Relaxed structures: ZrWGe

In ZrWGe, every Zr atom was replaced by Ti, V or Nb. Each began in the structure of ZrWGe, and the atoms and the lattice relaxed within its symmetry.

ZrWGe (P4/nmm), relaxed in r2SCAN (VASP):
{"group": "P4/nmm", "origin": 2, "cell": {"a": 3.814, "c": 7.321}, "sites": [["Ge", "2c", 0.25, 0.25, 0.2638], ["W", "2a", 0.25, 0.75, 0], ["Zr", "2c", 0.25, 0.25, 0.6464]]}

ZrWGe (P4/nmm), relaxed in PBEsol (VASP):
{"group": "P4/nmm", "origin": 2, "cell": {"a": 3.787, "c": 7.277}, "sites": [["Ge", "2c", 0.25, 0.25, 0.2656], ["W", "2a", 0.25, 0.75, 0], ["Zr", "2c", 0.25, 0.25, 0.6471]]}

ZrWGe (P4/nmm), relaxed in mBEEF (VASP):
{"group": "P4/nmm", "origin": 2, "cell": {"a": 3.778, "c": 7.266}, "sites": [["Ge", "2c", 0.25, 0.25, 0.2668], ["W", "2a", 0.25, 0.75, 0], ["Zr", "2c", 0.25, 0.25, 0.6477]]}

ZrWGe (P4/nmm), relaxed in revTPSS (VASP):
{"group": "P4/nmm", "origin": 2, "cell": {"a": 3.786, "c": 7.282}, "sites": [["Ge", "2c", 0.25, 0.25, 0.2639], ["W", "2a", 0.25, 0.75, 0], ["Zr", "2c", 0.25, 0.25, 0.6474]]}

TiWGe (P4/nmm), unstable to distortion according to a learned potential, relaxed in PBEsol (VASP):
{"group": "P4/nmm", "origin": 2, "cell": {"a": 3.691, "c": 6.989}, "sites": [["Ge", "2c", 0.25, 0.25, 0.2843], ["Ti", "2c", 0.25, 0.25, 0.651], ["W", "2a", 0.25, 0.75, 0]]}

TiWGe (P4/nmm), unstable to distortion according to a learned potential, relaxed in mBEEF (VASP):
{"group": "P4/nmm", "origin": 2, "cell": {"a": 3.682, "c": 7.008}, "sites": [["Ge", "2c", 0.25, 0.25, 0.2809], ["Ti", "2c", 0.25, 0.25, 0.6481], ["W", "2a", 0.25, 0.75, 0]]}

VWGe (P4/nmm), unstable to distortion according to a learned potential, relaxed in PBEsol (VASP):
{"group": "P4/nmm", "origin": 2, "cell": {"a": 3.653, "c": 6.772}, "sites": [["Ge", "2c", 0.25, 0.25, 0.2969], ["V", "2c", 0.25, 0.25, 0.6638], ["W", "2a", 0.25, 0.75, 0]]}

VWGe (P4/nmm), unstable to distortion according to a learned potential, relaxed in mBEEF (VASP):
{"group": "P4/nmm", "origin": 2, "cell": {"a": 3.625, "c": 6.789}, "sites": [["Ge", "2c", 0.25, 0.25, 0.2984], ["V", "2c", 0.25, 0.25, 0.6643], ["W", "2a", 0.25, 0.75, 0]]}

NbWGe (P4/nmm), unstable to distortion according to a learned potential, relaxed in PBEsol (VASP):
{"group": "P4/nmm", "origin": 2, "cell": {"a": 3.722, "c": 7.032}, "sites": [["Ge", "2c", 0.25, 0.25, 0.2809], ["Nb", "2c", 0.25, 0.25, 0.6577], ["W", "2a", 0.25, 0.75, 0]]}

NbWGe (P4/nmm), unstable to distortion according to a learned potential, relaxed in mBEEF (VASP):
{"group": "P4/nmm", "origin": 2, "cell": {"a": 3.709, "c": 7.022}, "sites": [["Ge", "2c", 0.25, 0.25, 0.2804], ["Nb", "2c", 0.25, 0.25, 0.658], ["W", "2a", 0.25, 0.75, 0]]}

NbWGe (P4/nmm), unstable to distortion according to a learned potential, relaxed in revTPSS (VASP):
{"group": "P4/nmm", "origin": 2, "cell": {"a": 3.72, "c": 7.053}, "sites": [["Ge", "2c", 0.25, 0.25, 0.2787], ["Nb", "2c", 0.25, 0.25, 0.6571], ["W", "2a", 0.25, 0.75, 0]]}

NbWGe (P4/nmm), held on the lattice of ZrWGe, relaxed in r2SCAN (VASP):
{"group": "P4/nmm", "origin": 2, "cell": {"a": 3.814, "c": 7.321}, "sites": [["Ge", "2c", 0.25, 0.25, 0.2783], ["Nb", "2c", 0.25, 0.25, 0.6614], ["W", "2a", 0.25, 0.75, 0]]}

NbWGe (P4/nmm), held on the lattice of ZrWGe, relaxed in PBEsol (VASP):
{"group": "P4/nmm", "origin": 2, "cell": {"a": 3.787, "c": 7.277}, "sites": [["Ge", "2c", 0.25, 0.25, 0.2792], ["Nb", "2c", 0.25, 0.25, 0.6613], ["W", "2a", 0.25, 0.75, 0]]}

NbWGe (P4/nmm), held on the lattice of ZrWGe, relaxed in mBEEF (VASP):
{"group": "P4/nmm", "origin": 2, "cell": {"a": 3.778, "c": 7.266}, "sites": [["Ge", "2c", 0.25, 0.25, 0.28], ["Nb", "2c", 0.25, 0.25, 0.6625], ["W", "2a", 0.25, 0.75, 0]]}
